Relaxed structures: Fe3Ge

One point defect at a time was put into Fe3Ge: Fe vacancy; Ge vacancy; N interstitial. The perfect cell has 32 atoms. Its lattice was held, and the atoms relaxed.

A neutral Fe vacancy in Fe3Ge (Pm-3m), 32-atom cell, spin-polarized, relaxed in PBEsol (VASP):
{"group": "P4/mmm", "cell": {"a": 7.169, "c": 7.169}, "sites": [["Fe", "1b", 0, 0, 0.5], ["Fe", "1c", 0.5, 0.5, 0], ["Fe", "1d", 0.5, 0.5, 0.5], ["Fe", "2e", 0, 0.5, 0.5], ["Fe", "2f", 0, 0.5, 0], ["Fe", "8s", 0, 0.2475, 0.2476], ["Fe", "8t", 0.2495, 0.5, 0.2489], ["Ge", "4j", 0.2448, 0.2448, 0], ["Ge", "4k", 0.2489, 0.2489, 0.5]]}

A neutral Ge vacancy in Fe3Ge (Pm-3m), 32-atom cell, spin-polarized, relaxed in PBEsol (VASP):
{"group": "Pm-3m", "cell": {"a": 7.169}, "sites": [["Fe", "12i", 0, 0.2448, 0.2448], ["Fe", "12j", 0.2502, 0.2502, 0.5], ["Ge", "1b", 0.5, 0.5, 0.5], ["Ge", "3c", 0, 0.5, 0.5], ["Ge", "3d", 0, 0, 0.5]]}

A neutral N interstitial in Fe3Ge (Pm-3m), 32-atom cell, spin-polarized, relaxed in PBEsol (VASP):
{"group": "Pm-3m", "cell": {"a": 7.169}, "sites": [["Fe", "6e", 0, 0, 0.2583], ["Fe", "6f", 0.2503, 0.5, 0.5], ["Fe", "12h", 0, 0.2502, 0.5], ["Ge", "8g", 0.2505, 0.2505, 0.2505], ["N", "1a", 0, 0, 0]]}
